Relaxed structures: Zr2MoRu3Si3

In Zr2MoRu3Si3, every Zr atom was replaced by Hf or Ta. Each began in the structure of Zr2MoRu3Si3, and the atoms and the lattice relaxed within its symmetry.

Zr2MoRu3Si3 (Amm2), unstable to distortion according to a learned potential, relaxed in rev-vdW-DF2 (CP2K):
{"group": "Amm2", "cell": {"a": 3.724, "b": 11.013, "c": 6.705}, "sites": [["Mo", "2b", 0.5, 0, 0.5793], ["Ru", "2a", 0, 0, 0.2363], ["Ru", "4d", 0, 0.1271, 0.8799], ["Si", "2b", 0.5, 0, 0.9648], ["Si", "4d", 0, 0.158, 0.5123], ["Zr", "4e", 0.5, 0.2015, 0.2176]]}

Hf2MoRu3Si3 (Amm2), unstable to distortion according to a learned potential, relaxed in PBEsol (Quantum ESPRESSO):
{"group": "Amm2", "cell": {"a": 3.668, "b": 10.92, "c": 6.631}, "sites": [["Hf", "4e", 0.5, 0.2025, 0.2164], ["Mo", "2b", 0.5, 0, 0.5813], ["Ru", "2a", 0, 0, 0.2368], ["Ru", "4d", 0, 0.1273, 0.8794], ["Si", "2b", 0.5, 0, 0.9696], ["Si", "4d", 0, 0.1584, 0.5103]]}

Hf2MoRu3Si3 (Amm2), unstable to distortion according to a learned potential, relaxed in rev-vdW-DF2 (CP2K):
{"group": "Amm2", "cell": {"a": 3.688, "b": 10.993, "c": 6.691}, "sites": [["Hf", "4e", 0.5, 0.2017, 0.2167], ["Mo", "2b", 0.5, 0, 0.581], ["Ru", "2a", 0, 0, 0.2365], ["Ru", "4d", 0, 0.128, 0.8795], ["Si", "2b", 0.5, 0, 0.9681], ["Si", "4d", 0, 0.1585, 0.5111]]}

Ta2MoRu3Si3 (Amm2), relaxed in PBEsol (Quantum ESPRESSO):
{"group": "Amm2", "cell": {"a": 3.74, "b": 10.721, "c": 6.372}, "sites": [["Mo", "2b", 0.5, 0, 0.5816], ["Ru", "2a", 0, 0, 0.2395], ["Ru", "4d", 0, 0.1274, 0.8775], ["Si", "2b", 0.5, 0, 0.9842], ["Si", "4d", 0, 0.1601, 0.5045], ["Ta", "4e", 0.5, 0.2086, 0.2153]]}

Ta2MoRu3Si3 (Amm2), relaxed in rev-vdW-DF2 (CP2K):
{"group": "Amm2", "cell": {"a": 3.767, "b": 10.783, "c": 6.426}, "sites": [["Mo", "2b", 0.5, 0, 0.5805], ["Ru", "2a", 0, 0, 0.2392], ["Ru", "4d", 0, 0.1283, 0.8776], ["Si", "2b", 0.5, 0, 0.982], ["Si", "4d", 0, 0.1599, 0.5055], ["Ta", "4e", 0.5, 0.2078, 0.216]]}

Ta2MoRu3Si3 (Amm2), held on the lattice of Zr2MoRu3Si3, relaxed in r2SCAN (VASP):
{"group": "Amm2", "cell": {"a": 3.721, "b": 10.981, "c": 6.697}, "sites": [["Mo", "2b", 0.5, 0, 0.5838], ["Ru", "2a", 0, 0, 0.2358], ["Ru", "4d", 0, 0.1295, 0.8779], ["Si", "2b", 0.5, 0, 0.982], ["Si", "4d", 0, 0.1593, 0.5054], ["Ta", "4e", 0.5, 0.2063, 0.2159]]}

Ta2MoRu3Si3 (Amm2), held on the lattice of Zr2MoRu3Si3, relaxed in PBEsol (Quantum ESPRESSO):
{"group": "Amm2", "cell": {"a": 3.698, "b": 10.936, "c": 6.644}, "sites": [["Mo", "2b", 0.5, 0, 0.5837], ["Ru", "2a", 0, 0, 0.2363], ["Ru", "4d", 0, 0.1289, 0.8783], ["Si", "2b", 0.5, 0, 0.983], ["Si", "4d", 0, 0.1596, 0.5055], ["Ta", "4e", 0.5, 0.206, 0.2147]]}

Ta2MoRu3Si3 (Amm2), held on the lattice of Zr2MoRu3Si3, relaxed in rev-vdW-DF2 (CP2K):
{"group": "Amm2", "cell": {"a": 3.725, "b": 11.012, "c": 6.705}, "sites": [["Mo", "2b", 0.5, 0, 0.5818], ["Ru", "2a", 0, 0, 0.2362], ["Ru", "4d", 0, 0.1301, 0.8787], ["Si", "2b", 0.5, 0, 0.9794], ["Si", "4d", 0, 0.1596, 0.5071], ["Ta", "4e", 0.5, 0.2043, 0.2154]]}
